Crystal record: ErGd2Ni3Ga8 (Immm)

The starting structure is that of Er3Rh3Ga8 (Immm), with the Er on one of its sites replaced by Gd, and Rh replaced by Ni.

VASP relaxed the atoms and the lattice in PBE+U, with PBE PAW potentials (Ni_pv, Ga_d, Gd, Er_3), a 520 eV cutoff, Gaussian smearing of 0.1 eV, U = 6 eV on Gd f and 7×7×7 k-points along the computed cell's own vectors. The spins are collinear and spin–orbit coupling is left out, so no moment has an orbital part. An atom's moment is the part within a sphere round it, so the atoms' moments needn't add up to the cell's. In a test, a search of spin orders like the one below ended with antiparallel spins for three in four known antiferromagnets, and with parallel ones for seven in eight ferromagnets.

Computing times, on virtual CPUs of a shared server
Method | k-points | Work | Runs | Total CPU time
PBE+U (VASP) | 7×7×7 | 1 cell of 14 atoms, relaxed | 6 | 43 h
A total includes any relaxation, mostly from another method's geometry, and further runs for band edges, spin states, other properties or references, whose cells and meshes can differ.

The 4f electrons of Er are frozen in the core, as in Er³⁺, so no computed moment includes theirs. By Hund's rules the free ion has 9 μB, from spin and orbit together, and a crystal's field can lower that. The PBE+U formation energy is against the pure elements, each relaxed by the same method, and has no fitted corrections. In a test on known compounds, such values lay typically 0.05 eV per atom from measured enthalpies, and over 0.18 in one case of ten. It doesn't show whether the crystal is stable against other compounds.

Net spin moment of the 14-atom cell, without the 4f electrons of Er: PBE+U gives 14.43 μB
Formation energy: PBE+U gives −0.554 eV/atom
Volume: PBE+U gives 17.48 Å³ per atom

In PBE+U the state given has parallel spins, and no gap or one of under 0.1 eV. Its spins started with sizes of 1.5 μB on Ni and 7 μB on Gd. The crystal was first relaxed from a start with the spin of Gd opposed to those of the 3d metals, and two other patterns of signs were then tried at that geometry. The first state is the one given. The nearest other had antiparallel spins that cancel, and lay 2 meV per atom of Gd above it. So small a difference leaves the true order open. The relaxation kept the symmetry of the atoms and their starting spins. Any distortions of under 0.02 Å were then averaged out.

The crystal is orthorhombic, Immm (No. 71), with a = 4.191 Å, b = 9.694 Å, c = 12.045 Å. These and the sites are of the conventional cell, and the computed one has 14 atoms.

Element | Site | Position | Spin moment in PBE+U, without the 4f electrons of Er (μB)
Ni | 2b | 1/2, 0, 0 | −0.03
Ni | 4g | 0, 0.2095, 0 | −0.02
Ga | 8l | 0, 0.2869, 0.3802 | −0.01
Ga | 8l | 0, 0.3667, 0.1602 | −0.01
Gd | 4i | 0, 0, 0.1809 | 6.92
Er | 2c | 0, 0, 1/2 | 0.03